Crystal record: BiSc3SeTe5 (Cm)

BiSc3SeTe5 was modelled from BiSb3SeTe5 (Cm; itself made from Sb2Te3 by substitution) by replacing Sb by Sc.

We optimised the atoms and lattice with plane-wave PBE+D3(BJ) in our DFT code, keeping the symmetry. We then ran the hybrid HSE06+D3(BJ)-ATM (our DFT code) and LDA (VASP) on the result.

Computing times, on virtual CPUs of a shared Intel Xeon (Granite Rapids) server
Method | k-points | One run
PBE+D3(BJ) (our DFT code) | 8×8×3 | 3.4 min on 2 CPUs
LDA (VASP) | 8×8×3 | not given
HSE06+D3(BJ)-ATM (our DFT code) | 5×5×2 | 17 min on 2 CPUs
One run is the wall time to compute the 10-atom cell from scratch, at fixed geometry with those k-points, plus any analysis of its bands, orbitals and charges, which differs between methods.

The HSE06+D3(BJ)-ATM k-mesh misses a band edge, which was reached by a step of 0.12 eV along the PBE+D3(BJ) bands. Spin-orbit coupling is left out of the properties listed below, though the crystal holds Bi and Te.

Band gap (eV): PBE+D3(BJ) gives 0.46, HSE06+D3(BJ)-ATM gives 1.08, LDA gives 0.38
Formation energy (eV/atom): PBE+D3(BJ) gives −0.901
Volume per atom (Å³): PBE+D3(BJ) gives 28.39
Harmonic-mean electron mass (m_e): PBE+D3(BJ) gives 0.310
Harmonic-mean hole mass (m_e): PBE+D3(BJ) gives 0.27

In PBE+D3(BJ) the gap is direct; the valence edge is mainly Te p; the conduction edge is mainly Sc d.

data_BiSc3SeTe5
_symmetry_space_group_name_H-M 'Cm'
_symmetry_Int_Tables_number 8
_cell_length_a 14.465
_cell_length_b 3.919
_cell_length_c 10.065
_cell_angle_alpha 90
_cell_angle_beta 95.73
_cell_angle_gamma 90
loop_
_atom_site_label
_atom_site_fract_x
_atom_site_fract_y
_atom_site_fract_z
Se1 0.6414 0 0.9595
Sc1 0.0544 0 0.8179
Sc2 0.9543 0 0.1883
Sc3 0.7859 0 0.785
Te1 0.176 0 0.6281
Te2 0.8284 0 0.3823
Te3 0.5548 0 0.3391
Te4 0.4285 0 0.6806
Te5 0.3614 0 0.0047
Bi1 0.215 0 0.2145

Bi has 5 Te at 2.97 to 3.37 Å.